Relaxed structures from a DFT study of Al on Ce's site in CeO2 (Fm-3m)

They can include metastable forms and reference structures, such as a clean host or a free molecule. Learned potentials proposed many of the starting structures, and made any amorphous part.

A periodic cell (AlCe19O40, charge -1), relaxed in r2SCAN:
60
Lattice="-2.7188 5.4377 8.1565 8.1565 5.4377 2.7188 -8.1565 5.4377 -2.7188" pbc="T T T"
Al -8.152 5.442 -2.714
O -7.05 6.516 -1.618
O -4.151 6.833 -1.34
Ce -2.685 2.686 0.023
Ce -5.459 5.408 -0.035
Ce 0.001 5.435 0.002
Ce -2.706 8.187 -0.025
O -1.094 9.801 1.101
O -4.084 4.045 1.316
O -6.78 6.827 1.271
O -1.357 6.93 1.337
O 1.333 3.945 1.357
O 4.006 4.117 1.391
O -1.356 4.199 1.372
O 1.372 6.678 1.355
O -4.081 6.778 1.395
O -3.986 9.488 1.379
O 1.565 9.298 1.553
Ce -0.031 2.694 2.71
Ce 2.711 5.416 2.729
Ce -2.73 5.46 2.71
Ce -5.433 8.157 2.718
Ce 0.026 8.192 2.684
Ce -2.679 10.906 2.694
O -1.387 6.762 4.008
O -1.378 9.482 4.001
O 1.399 4.098 4.084
O 1.318 6.828 4.082
O 4.008 6.753 4.064
O -6.886 9.485 4.061
O -4.115 9.539 4.076
O -4.034 12.269 4.074
O -1.339 4.05 4.154
O -4.094 6.83 4.167
O 1.345 9.562 4.15
O -1.329 12.198 4.152
O 6.605 7.02 4.282
O -9.782 9.798 4.337
Ce 2.717 8.158 5.44
Ce -5.429 10.859 5.426
Ce 0.01 10.895 5.446
Ce -0.036 5.47 5.464
Ce -2.69 8.127 5.451
Ce -2.738 13.632 5.471
O -1.168 7.015 6.598
O 4.096 9.563 6.723
O 1.43 6.755 6.812
O -4.052 9.383 6.798
O 1.368 9.489 6.842
O -6.723 9.555 6.767
O -1.363 9.634 6.785
O -4.086 12.113 6.804
O 1.365 12.216 6.761
O -1.359 12.366 6.823
O -3.823 6.509 7.061
Ce -0.031 8.125 8.133
Ce 2.75 10.848 8.198
Ce -0.012 13.623 8.188
O 3.869 9.286 9.316
O 1.434 12.269 9.498

A periodic cell (AlCe19O40, charge +1), relaxed in r2SCAN:
60
Lattice="-2.7188 5.4377 8.1565 8.1565 5.4377 2.7188 -8.1565 5.4377 -2.7188" pbc="T T T"
O -4.05 4.059 -1.331
O -4.249 6.804 -1.342
Ce -2.662 2.695 0.018
Ce -5.37 5.348 0.041
Ce 0.01 5.459 0.025
Ce -2.7 8.202 0.028
Al 0.112 10.147 0.042
O -6.791 6.782 1.108
O -1.209 9.618 1.283
O 1.401 3.935 1.379
O -4.056 4.074 1.393
O -1.333 4.184 1.393
O -4.065 6.776 1.362
O 1.353 6.752 1.399
O 4.039 6.773 1.358
O -1.363 6.877 1.423
O -4.035 9.502 1.37
O 1.333 9.522 1.351
Ce 2.73 5.435 2.737
Ce -5.424 8.164 2.694
Ce -2.669 10.923 2.702
Ce -0.094 2.777 2.759
Ce -2.706 5.486 2.759
Ce 0.007 8.161 2.769
O -4.06 6.829 4.033
O -1.352 4.095 4.126
O 1.348 4.082 4.117
O 1.366 6.78 4.11
O 4.061 6.776 4.072
O -6.798 9.527 4.098
O -4.104 9.54 4.089
O -1.362 9.546 4.055
O 1.392 9.499 4.107
O -4.07 12.252 4.095
O -1.337 6.823 4.209
O -9.536 9.5 4.197
O -1.347 12.265 4.172
O 6.714 6.962 4.252
Ce -2.793 8.223 5.449
Ce 0.003 10.885 5.429
Ce 0.022 5.41 5.48
Ce 2.745 8.148 5.463
Ce -5.449 10.897 5.454
Ce -2.73 13.618 5.486
O -4.204 6.986 6.674
O 1.373 12.256 6.72
O 1.348 6.82 6.816
O -1.328 9.529 6.793
O 1.376 9.541 6.814
O -4.055 9.628 6.824
O -1.367 12.228 6.844
O -4.142 12.31 6.826
O -1.427 6.787 6.9
O 4.09 9.539 6.857
Ce 0.068 8.24 8.127
Ce 2.787 10.929 8.203
Ce 0.028 13.567 8.173
O -1.82 6.431 8.272
O 1.441 9.522 9.513
O 4.246 9.637 9.643

A periodic cell (AlCe19O40, charge +3), relaxed in r2SCAN:
60
Lattice="-2.7188 5.4377 8.1565 8.1565 5.4377 2.7188 -8.1565 5.4377 -2.7188" pbc="T T T"
O -4.295 6.827 -1.351
Ce -2.695 2.759 -0.082
Ce 0.009 5.455 0.018
Ce -2.726 8.149 0.033
Al 0.03 9.948 0.045
Ce -5.379 5.346 0.056
O 0.398 0.899 0.484
O -0.83 1.482 1.034
O -6.787 6.814 1.145
O -1.251 9.544 1.303
O 1.309 9.474 1.323
O 1.415 3.964 1.393
O -4.081 4.064 1.358
O -1.359 4.098 1.418
O 1.353 6.735 1.358
O -4.062 6.755 1.351
O 4.024 6.822 1.363
O -4.045 9.493 1.38
O -1.347 6.818 1.46
Ce -2.703 5.452 2.749
Ce 2.777 5.468 2.734
Ce -5.413 8.148 2.704
Ce -2.705 10.818 2.741
Ce -0.006 2.876 2.829
Ce 0.03 8.123 2.789
O -4.029 6.816 4.011
O -1.369 9.53 4.048
O -1.382 12.269 3.957
O 1.376 4.12 4.128
O 1.479 6.795 4.087
O 4.318 6.786 4.085
O -6.802 9.536 4.092
O -4.088 9.532 4.089
O 1.371 9.51 4.09
O -4.127 12.227 4.096
O -1.323 4.102 4.154
O -9.567 9.592 4.208
O -1.299 6.82 4.339
Ce -2.793 8.225 5.448
Ce 2.767 8.16 5.447
Ce -5.468 10.919 5.439
Ce 0.005 10.898 5.398
Ce -2.738 13.597 5.439
Ce 0.042 5.402 5.483
O -4.251 6.995 6.603
O 1.374 12.264 6.721
O 1.247 6.847 6.792
O -6.778 9.531 6.796
O 4.121 9.515 6.833
O -4.051 9.617 6.823
O -1.285 9.555 6.759
O 1.432 9.577 6.786
O -4.157 12.277 6.833
O -1.38 12.263 6.753
O -1.762 7.03 7.496
Ce 0.152 8.358 8.138
Ce 0.02 13.568 8.144
Ce 2.788 10.934 8.17
O 1.459 9.569 9.527
O 4.22 9.559 9.641

A periodic cell (AlCe19O40, atomic moments summing to 0.9 μB), relaxed in r2SCAN:
60
Lattice="-2.7188 5.4377 8.1565 8.1565 5.4377 2.7188 -8.1565 5.4377 -2.7188" pbc="T T T"
O -7.043 6.501 -1.645
O -4.152 6.839 -1.343
Ce -2.694 2.713 0.034
Ce -5.443 5.401 -0.026
Ce -2.697 8.184 -0.017
Al 0.019 10.84 0.021
O -1.089 9.785 1.105
O -4.079 4.057 1.323
O 1.386 6.679 1.344
O -6.784 6.826 1.253
O 1.34 3.949 1.358
O 4.008 4.117 1.388
O -1.351 4.202 1.371
O -4.076 6.781 1.404
O -1.349 6.925 1.357
O -3.985 9.495 1.374
O 1.573 9.295 1.552
Ce -0.037 2.699 2.708
Ce 2.721 5.433 2.732
Ce -2.721 5.467 2.718
Ce -5.438 8.158 2.708
Ce 0.034 8.185 2.695
Ce -2.693 10.923 2.693
O -1.386 9.504 3.984
O 1.393 4.1 4.082
O -1.372 6.787 4.069
O 1.332 6.817 4.078
O 4.017 6.771 4.064
O -6.888 9.492 4.054
O -4.124 9.543 4.073
O -1.341 12.21 4.144
O -4.077 12.27 4.082
O -1.339 4.055 4.154
O -4.089 6.838 4.167
O 1.342 9.559 4.151
O 6.617 7.014 4.262
O -9.77 9.792 4.34
Ce -0.018 5.436 5.436
Ce -2.718 8.181 5.406
Ce 2.711 8.161 5.434
Ce -5.445 10.871 5.424
Ce 0.008 10.896 5.439
Ce -2.752 13.615 5.464
O -1.296 6.925 6.696
O 4.097 9.565 6.722
O 1.368 12.216 6.746
O 1.346 6.777 6.795
O -4.051 9.391 6.788
O 1.369 9.492 6.847
O -6.719 9.561 6.765
O -1.348 9.58 6.765
O -4.09 12.116 6.813
O -1.359 12.352 6.818
O -3.746 6.498 7.068
Ce -0.013 8.155 8.169
Ce 2.738 10.836 8.17
Ce -2.709 10.874 8.152
Ce 0.006 13.606 8.19
O 3.879 9.302 9.32
O 1.474 12.266 9.498

A periodic cell (AlCe19O40, charge +2, atomic moments summing to 0.9 μB), relaxed in r2SCAN:
60
Lattice="-2.7188 5.4377 8.1565 8.1565 5.4377 2.7188 -8.1565 5.4377 -2.7188" pbc="T T T"
O -4.269 6.815 -1.352
O -4.052 4.076 -1.345
Ce -2.656 2.708 0.001
Ce 0.012 5.459 0.018
Ce -2.716 8.175 0.038
Al 0.044 10.029 0.048
Ce -5.359 5.348 0.056
O -6.794 6.782 1.108
O -1.23 9.546 1.29
O 1.324 9.545 1.334
O 1.409 3.952 1.37
O -4.056 4.067 1.396
O -1.334 4.16 1.38
O -4.063 6.773 1.363
O 1.364 6.769 1.385
O -4.035 9.507 1.367
O -1.355 6.841 1.455
Ce 2.744 5.453 2.737
Ce -5.424 8.169 2.687
Ce -2.667 10.921 2.69
Ce -0.086 2.785 2.761
Ce -2.714 5.471 2.758
Ce 0.013 8.145 2.781
O -4.054 6.842 4.025
O -1.364 9.553 4.034
O -1.348 4.099 4.123
O 1.358 4.087 4.111
O 1.39 6.771 4.094
O 4.1 6.784 4.073
O -6.81 9.543 4.087
O 1.385 9.488 4.102
O -4.106 9.553 4.08
O -4.098 12.26 4.094
O -1.363 12.266 4.137
O 6.788 6.925 4.188
O -9.565 9.507 4.206
O -1.329 6.822 4.283
Ce 0.035 5.391 5.449
Ce -2.801 8.263 5.405
Ce -5.461 10.911 5.44
Ce 0.008 10.898 5.415
Ce 2.75 8.152 5.456
Ce -2.734 13.609 5.471
O -4.162 7.001 6.66
O 1.375 12.276 6.708
O 1.291 6.842 6.795
O -1.31 9.503 6.768
O -4.052 9.638 6.806
O 1.41 9.58 6.808
O -1.367 12.219 6.823
O -4.15 12.306 6.833
O 4.106 9.542 6.858
O -1.475 6.768 7.162
Ce 0.143 8.331 8.144
Ce 2.807 10.948 8.201
Ce 0.036 13.569 8.158
O -1.939 6.369 8.37
O 1.458 9.551 9.523
O 1.343 12.233 9.509
O 4.221 9.612 9.643

A periodic cell (AlCe19O40, charge +2, atomic moments summing to 0.9 μB), relaxed in r2SCAN:
60
Lattice="-2.7188 5.4377 8.1565 8.1565 5.4377 2.7188 -8.1565 5.4377 -2.7188" pbc="T T T"
O -4.152 4.136 -1.353
O -4.142 6.883 -1.355
Ce -2.681 2.746 -0.042
Ce -5.405 5.422 0.004
Ce 0.012 5.499 0.012
Ce -2.721 8.198 0.034
Al -0.398 10.505 0.423
O 1.372 1.432 0.874
O -6.805 6.821 1.143
O -1.332 4.011 1.316
O -4.073 6.83 1.346
O -4.121 9.588 1.336
O 1.078 9.699 1.263
O -4.064 4.145 1.386
O 1.425 4.129 1.367
O -1.332 6.757 1.446
O 1.384 6.896 1.356
O -1.467 9.427 1.477
Ce -0.06 2.774 2.701
Ce -2.713 5.487 2.741
Ce 2.748 5.525 2.713
Ce -5.428 8.22 2.676
Ce -2.732 10.956 2.725
Ce 0.01 8.185 2.76
O -9.34 9.487 3.921
O -1.342 4.156 3.987
O 6.945 6.545 3.978
O -4.063 6.889 4.009
O 1.393 9.536 4.048
O 1.336 4.091 4.069
O 1.422 6.814 4.064
O 4.149 6.885 4.074
O -6.719 9.626 4.08
O -4.066 9.613 4.06
O -1.341 9.641 4.094
O -4.147 12.325 4.092
O -1.378 12.357 4.064
O -1.335 6.886 4.311
Ce 0.075 5.411 5.381
Ce 2.748 8.227 5.43
Ce -2.792 8.325 5.377
Ce -5.468 10.99 5.438
Ce 0.008 10.958 5.397
Ce -2.704 13.718 5.494
O -4.095 7.063 6.655
O 1.34 12.365 6.703
O 1.225 6.93 6.772
O -1.326 9.458 6.788
O -4.098 9.71 6.785
O 1.431 9.678 6.76
O -1.381 12.229 6.797
O -4.104 12.4 6.826
O 4.113 9.606 6.902
O -1.802 6.389 7.854
Ce 0.19 8.42 8.127
Ce -0.025 13.684 8.111
Ce 2.821 11.032 8.184
O 1.491 9.621 9.491
O 1.379 12.308 9.487
O 4.276 9.766 9.806

A periodic cell (AlCe19O40, charge -1), relaxed in r2SCAN:
60
Lattice="-2.7188 5.4377 8.1565 8.1565 5.4377 2.7188 -8.1565 5.4377 -2.7188" pbc="T T T"
O -7.097 6.556 -1.514
O -4.181 6.803 -1.319
Ce -2.751 2.718 0.018
Ce -5.487 5.377 -0.016
Ce -0.008 5.394 0.021
Ce -2.708 8.16 -0.009
O -1.183 9.804 1.21
O -4.107 4.031 1.343
O -6.783 6.801 1.313
O 1.342 3.944 1.397
O -1.383 4.149 1.367
O 4.028 4.083 1.408
O 1.361 6.66 1.378
O -4.083 6.756 1.416
O -1.356 6.913 1.357
O -4.021 9.468 1.402
O 1.53 9.288 1.526
Ce -2.726 5.441 2.73
Ce 2.713 5.407 2.744
Ce 0.034 8.155 2.707
Ce -0.01 2.724 2.771
Ce -5.422 8.122 2.754
Ce -2.734 10.851 2.777
Al 7.707 5.853 3.186
O -1.38 6.752 4.036
O -9.438 9.417 4.031
O -1.364 4.05 4.065
O 1.383 4.065 4.115
O 4.029 6.747 4.099
O 1.341 6.8 4.096
O -6.752 9.469 4.104
O -4.059 9.491 4.104
O -1.363 9.466 4.059
O -4.047 12.219 4.1
O -4.088 6.784 4.21
O 6.664 6.93 4.237
O 1.339 9.526 4.157
O -1.332 12.199 4.156
Ce -0.021 5.4 5.481
Ce -2.667 8.083 5.49
Ce 2.707 8.124 5.471
Ce -5.42 10.825 5.457
Ce -0.001 10.849 5.473
Ce -2.705 13.594 5.494
O -1.198 6.892 6.658
O 1.418 6.734 6.843
O -4.069 9.372 6.809
O -6.747 9.535 6.803
O -1.366 9.521 6.82
O 4.082 9.523 6.751
O -4.108 12.105 6.839
O -1.382 12.191 6.849
O 1.359 12.18 6.778
O 1.355 9.455 6.861
O -3.903 6.556 7.117
Ce -0.048 8.084 8.146
Ce 2.746 10.799 8.22
Ce -0.013 13.582 8.154
O 3.926 9.295 9.375
O 1.415 12.236 9.522

A periodic cell (AlCe19O40, atomic moments summing to 0.9 μB), relaxed in r2SCAN:
60
Lattice="-2.7188 5.4377 8.1565 8.1565 5.4377 2.7188 -8.1565 5.4377 -2.7188" pbc="T T T"
O -7.084 6.558 -1.558
O -4.176 6.811 -1.317
Ce -2.755 2.734 0.036
Ce -5.473 5.372 -0.012
Ce 0 5.405 0.02
Ce -2.699 8.163 -0.004
O -1.183 9.791 1.204
O -4.1 4.043 1.346
O -6.787 6.792 1.285
O 1.349 3.946 1.394
O -1.373 4.15 1.363
O 4.026 4.087 1.41
O 1.376 6.662 1.375
O -4.073 6.759 1.424
O -1.353 6.906 1.388
O -4.013 9.473 1.406
O 1.536 9.288 1.533
Ce -2.723 5.443 2.741
Ce -5.427 8.118 2.741
Ce 0.043 8.153 2.719
Ce -0.024 2.718 2.77
Ce 2.724 5.418 2.753
Ce -2.741 10.865 2.776
Al 7.719 5.829 3.18
O -9.428 9.407 4.017
O -1.379 9.483 4.045
O -1.356 4.054 4.06
O 1.379 4.054 4.114
O -1.357 6.771 4.107
O 1.359 6.78 4.088
O 4.039 6.758 4.103
O -6.757 9.473 4.097
O -4.071 9.498 4.109
O -4.091 12.222 4.111
O -1.349 12.204 4.148
O -4.09 6.795 4.2
O 6.676 6.917 4.217
O 1.338 9.516 4.162
Ce -0.005 5.349 5.465
Ce -2.708 8.121 5.453
Ce 2.704 8.131 5.465
Ce -5.444 10.846 5.458
Ce -0.001 10.855 5.461
Ce -2.715 13.587 5.491
O -1.306 6.802 6.757
O 1.338 6.761 6.818
O -4.075 9.386 6.801
O -6.749 9.541 6.8
O -1.351 9.475 6.805
O 4.09 9.528 6.753
O -1.382 12.175 6.843
O 1.357 12.186 6.764
O 1.363 9.467 6.867
O -4.11 12.108 6.851
O -3.835 6.557 7.099
Ce -0.01 8.117 8.188
Ce 2.744 10.792 8.202
Ce -0.012 13.572 8.16
O 3.926 9.297 9.37
O 1.452 12.241 9.525

A periodic cell (AlCe38O78, charge -1), relaxed in r2SCAN:
117
Lattice="-8.1565 5.4377 8.1565 -8.1565 -8.1565 5.4377 8.1565 5.4377 8.1565" pbc="T T T"
O -1.171 -1.047 1.182
Ce -2.744 0.021 2.755
O -1.383 -1.355 4.029
O 1.365 1.388 4.017
O -4.09 -4.078 4.068
O -4.094 -1.358 4.096
O -4.075 1.363 4.082
O -1.353 1.371 4.14
Ce -5.47 -5.474 5.4
Ce -2.722 -2.724 5.436
Ce -0.004 0.014 5.443
Ce 2.727 2.72 5.433
Ce -5.443 0 5.45
Ce -2.721 2.732 5.459
O -7.101 -6.981 6.617
O -6.714 3.997 6.713
O -6.789 -4.154 6.823
O -4.072 -4.071 6.794
O -6.795 -1.403 6.8
O -4.075 -1.357 6.806
O -1.364 -1.348 6.81
O -6.796 1.314 6.795
O -4.069 1.358 6.796
O -1.354 1.366 6.828
O 1.364 1.369 6.781
O -4.038 4.09 6.8
O -1.344 4.085 6.803
O 1.353 4.09 6.809
O 4.034 4.112 6.822
Ce -5.454 2.745 8.134
Ce -8.168 -5.403 8.188
Ce -5.422 -2.727 8.16
Ce -8.152 0.003 8.153
Ce -2.719 0.007 8.181
Ce 0.008 2.723 8.168
O -6.792 -4.069 9.537
O -4.069 -4.087 9.53
O -9.51 -4.049 9.524
O -6.789 -1.381 9.518
O -4.077 -1.364 9.513
O -9.518 -1.312 9.521
O -6.809 1.297 9.498
O -4.069 1.362 9.524
O -1.349 1.369 9.523
O 1.373 1.359 9.529
O -9.516 1.483 9.517
O -4 4.102 9.504
O -1.311 4.086 9.521
O 1.405 4.085 9.524
O 4.155 4.085 9.543
O -1.364 -1.344 9.623
O -6.618 3.907 9.652
Ce -8.117 2.762 10.834
Ce -5.47 5.405 10.836
Ce -2.676 -2.752 10.911
Ce -8.142 -2.703 10.889
Ce -10.873 0.028 10.876
Ce -5.427 0.005 10.861
Ce 0.043 -0.032 10.911
Ce -2.711 2.721 10.867
Ce 2.73 2.724 10.874
Ce 0.003 5.449 10.884
O -9.469 -1.347 12.231
O -6.752 -1.343 12.236
O -3.999 -1.331 12.229
O -1.375 1.295 12.234
O -9.52 1.367 12.228
O -6.794 1.389 12.211
O -4.087 1.377 12.24
O -4.097 4.078 12.219
O -1.366 4.06 12.237
O 1.35 4.101 12.238
O -4.078 6.793 12.232
O -1.362 6.797 12.233
O 1.371 6.806 12.229
O -12.157 -1.356 12.253
O 1.342 1.412 12.259
O -6.827 4.115 12.272
O -1.172 -1.539 12.541
Ce -10.865 -2.71 13.592
Ce -5.433 -2.705 13.6
Ce -8.158 0.021 13.579
Ce -2.746 0.039 13.608
Ce -5.447 2.738 13.585
Ce -0.005 2.719 13.602
Ce -2.719 5.449 13.588
Ce 0.017 8.182 13.612
Al -0.443 -2.268 14.041
O -1.496 9.355 14.782
O -9.517 1.365 14.921
O -6.8 1.37 14.93
O -6.796 4.093 14.94
O -4.066 6.825 14.941
O -6.836 -1.35 14.951
O -4.138 -1.353 14.953
O -12.349 -1.347 14.958
O -9.561 -1.346 14.958
O -4.082 1.377 14.957
O -1.359 1.414 14.959
O -4.079 4.096 14.952
O -1.361 4.078 14.953
O -1.348 6.745 14.971
O -1.5 -1.214 15.097
Ce -10.89 0.005 16.313
Ce -5.453 0.014 16.317
Ce -8.156 2.725 16.308
Ce -2.726 2.742 16.321
Ce -5.431 5.447 16.317
Ce -2.68 8.197 16.273
O -9.509 1.384 17.602
O -6.8 1.373 17.629
O -6.815 4.076 17.612
O -4.074 1.357 17.671
O -4.077 4.096 17.674
O -4.074 6.807 17.664
Ce -5.453 2.709 19.053
O -6.621 4.225 20.223

A periodic cell (AlCe38O78, charge +1), relaxed in r2SCAN:
117
Lattice="-8.1565 5.4377 8.1565 -8.1565 -8.1565 5.4377 8.1565 5.4377 8.1565" pbc="T T T"
O -1.212 -1.28 1.255
Ce -2.688 0.039 2.678
O 1.351 1.342 3.792
O -1.35 -1.352 4.026
O -4.072 -4.067 4.066
O -4.078 -1.352 4.067
O -4.073 1.367 4.067
O -1.358 1.371 4.154
Ce -5.4 -5.373 5.379
Ce -2.712 -2.697 5.428
Ce -5.435 -0.015 5.417
Ce -0.009 -0.003 5.418
Ce 2.724 2.726 5.406
O -7.302 -7.178 5.514
Ce -2.732 2.71 5.451
O -1.358 -1.354 6.747
O 1.356 1.362 6.677
O -6.792 -4.247 6.791
O -4.074 -4.069 6.768
O -6.799 -1.428 6.796
O -4.083 -1.363 6.794
O -6.794 1.318 6.793
O -4.081 1.352 6.789
O -1.358 1.357 6.822
O -4.093 4.072 6.804
O -1.371 4.087 6.8
O 1.374 4.075 6.789
O 4.126 4.069 6.77
O -6.831 4.039 6.898
Ce -2.729 -0.011 8.145
Ce -0.006 2.729 8.135
Ce -8.282 -5.371 8.183
Ce -5.442 -2.732 8.164
Ce -8.156 0.002 8.156
Ce -5.426 2.68 8.165
Al -8.063 4.691 8.164
O -1.347 -1.359 9.445
O 1.341 1.376 9.449
O -9.553 -4.061 9.516
O -6.836 -4.067 9.527
O -4.105 -4.093 9.491
O -6.798 -1.356 9.51
O -4.076 -1.369 9.518
O -9.517 -1.335 9.515
O -4.084 1.349 9.512
O -9.525 1.394 9.521
O -6.803 1.367 9.521
O -1.38 1.367 9.524
O -6.834 4.105 9.492
O -4.075 4.063 9.529
O -1.36 4.088 9.504
O 1.369 4.084 9.51
O 4.129 4.075 9.503
Ce 2.722 2.735 10.849
Ce -8.164 -2.702 10.886
Ce -2.686 -2.678 10.91
Ce -10.879 0.009 10.858
Ce -5.44 -0.01 10.882
Ce -0.081 0.033 10.859
Ce -8.153 2.716 10.884
Ce -2.713 2.716 10.882
Ce -5.395 5.343 10.914
Ce -0.017 5.443 10.873
O -1.518 -1.18 12.086
O -12.279 -1.351 12.22
O -9.553 -1.359 12.237
O -6.838 -1.36 12.234
O -4.142 -1.377 12.244
O -9.52 1.363 12.242
O -4.078 1.354 12.236
O -1.342 1.437 12.242
O 1.38 1.352 12.2
O -4.078 4.068 12.237
O -1.361 4.108 12.236
O 1.356 4.075 12.223
O -4.08 6.774 12.244
O -1.365 6.815 12.226
O 1.358 6.79 12.23
O -6.8 1.35 12.251
O -6.778 4.058 12.262
Ce -10.9 -2.717 13.589
Ce -5.445 -2.716 13.584
Ce -8.18 0.004 13.599
Ce -2.709 -0.009 13.593
Ce -5.44 2.692 13.619
Ce -0.003 2.73 13.583
Ce -2.714 5.457 13.606
Ce -0.003 8.159 13.589
O -9.616 -1.355 14.95
O -6.853 -1.356 14.949
O -4.136 -1.376 14.942
O -1.364 6.853 14.95
O -12.436 -1.359 14.956
O -9.521 1.365 14.977
O -6.808 1.359 14.972
O -4.089 1.358 14.969
O -1.363 1.457 14.953
O -6.806 4.08 14.999
O -4.087 4.085 14.954
O -1.359 4.136 14.953
O -4.087 6.808 14.954
O -1.206 9.623 15.046
O -1.476 -1.196 15.108
Ce -10.899 0.012 16.322
Ce -5.445 -0.015 16.311
Ce -8.163 2.72 16.325
Ce -2.743 2.749 16.307
Ce -5.444 5.446 16.314
Ce -2.71 8.19 16.303
O -9.536 1.357 17.707
O -6.801 1.355 17.706
O -4.103 1.364 17.69
O -4.081 4.075 17.666
O -4.089 6.796 17.667
O -6.784 4.083 17.777
Ce -5.434 2.67 19.025
O -6.889 4.043 20.469

A periodic cell (AlCe38O78, charge +3), relaxed in r2SCAN:
117
Lattice="-8.1565 5.4377 8.1565 -8.1565 -8.1565 5.4377 8.1565 5.4377 8.1565" pbc="T T T"
O -1.263 -1.341 1.301
Ce -2.724 -0.07 2.728
O 1.377 1.367 3.844
O -1.37 1.38 3.958
O -4.032 -4.057 4.083
O -4.055 -1.357 4.066
O -1.344 -1.359 4.052
O -4.078 1.328 4.076
Ce -5.315 -5.287 5.426
Ce -5.435 -0.015 5.43
Ce 0.007 0 5.418
Ce -2.722 2.696 5.435
Ce 2.744 2.717 5.436
Ce -2.676 -2.699 5.452
O -7.796 -7.264 5.897
O -1.336 -1.354 6.747
O -1.347 1.354 6.741
O 1.362 1.352 6.689
O -6.77 -4.209 6.82
O -4.035 -4.048 6.802
O -6.79 -1.411 6.807
O -4.068 -1.355 6.801
O -6.788 1.354 6.8
O -4.069 1.354 6.79
O -4.086 4.061 6.794
O -1.373 4.083 6.818
O 1.382 4.075 6.81
O 4.117 4.062 6.791
O -6.855 4.124 6.908
Ce -2.719 -0.011 8.137
Ce 0.002 2.729 8.129
Ce -5.414 -2.697 8.188
Ce -8.155 -0.011 8.167
Ce -5.412 2.675 8.166
Al -8.139 4.491 8.185
Ce -2.747 5.431 8.159
Ce 2.729 5.425 8.151
Ce -8.177 -5.285 8.269
O -1.338 -1.366 9.422
O 1.331 1.354 9.447
O -4.081 -4.097 9.514
O -6.791 -1.354 9.525
O -4.068 -1.367 9.525
O -9.515 -1.344 9.524
O -9.528 1.364 9.534
O -6.801 1.351 9.53
O -4.081 1.357 9.506
O -1.375 1.362 9.506
O -6.85 4.061 9.478
O -4.081 4.075 9.531
O -1.367 4.085 9.508
O 1.36 4.073 9.515
O 4.101 4.055 9.522
O -9.516 -4.053 9.555
O -6.803 -4.046 9.557
Ce -8.167 -2.687 10.922
Ce -2.703 -2.702 10.893
Ce -10.88 -0.009 10.86
Ce -5.449 -0.01 10.878
Ce -0.096 0.032 10.855
Ce -8.146 2.674 10.911
Ce -2.706 2.73 10.864
Ce 2.706 2.717 10.854
Ce -5.38 5.337 10.944
Ce 0 5.426 10.88
O -1.586 -1.178 12.014
O -12.385 -1.348 12.225
O 1.418 1.346 12.184
O -4.062 1.357 12.221
O -1.331 1.431 12.245
O -4.074 4.062 12.237
O -1.347 4.093 12.239
O 1.362 4.061 12.239
O -1.349 6.801 12.236
O 1.365 6.777 12.23
O -9.596 -1.363 12.254
O -6.86 -1.362 12.254
O -4.177 -1.37 12.256
O -6.784 1.35 12.263
O -9.493 1.351 12.26
O -6.776 4.069 12.278
O -4.062 6.761 12.257
O 0.922 -1.143 12.912
Ce -2.736 0.034 13.498
Ce -8.164 0 13.62
Ce -5.439 2.694 13.639
Ce 0.009 2.722 13.594
Ce -2.701 5.433 13.613
Ce 0.005 8.133 13.58
O -0.847 -1.225 14.616
O -4.096 1.349 14.94
O -9.581 -1.364 14.962
O -6.746 -1.368 14.957
O -3.873 -1.374 14.961
O -12.444 -1.35 14.975
O -6.799 1.348 14.984
O -9.5 1.358 14.997
O -1.382 1.367 14.999
O -6.799 4.075 15.042
O -4.078 4.074 14.959
O -1.345 4.076 14.953
O -4.086 6.791 14.97
O -1.36 6.8 14.959
O -1.245 9.534 15.069
Ce -10.872 -0.001 16.348
Ce -5.411 -0.027 16.313
Ce -8.154 2.702 16.342
Ce -2.73 2.732 16.306
Ce -5.441 5.43 16.329
Ce -2.734 8.131 16.311
O -9.516 1.347 17.724
O -6.767 1.329 17.704
O -4.078 1.333 17.681
O -4.081 4.04 17.666
O -4.099 6.765 17.679
O -6.793 4.061 17.919
Ce -5.413 2.636 19.019
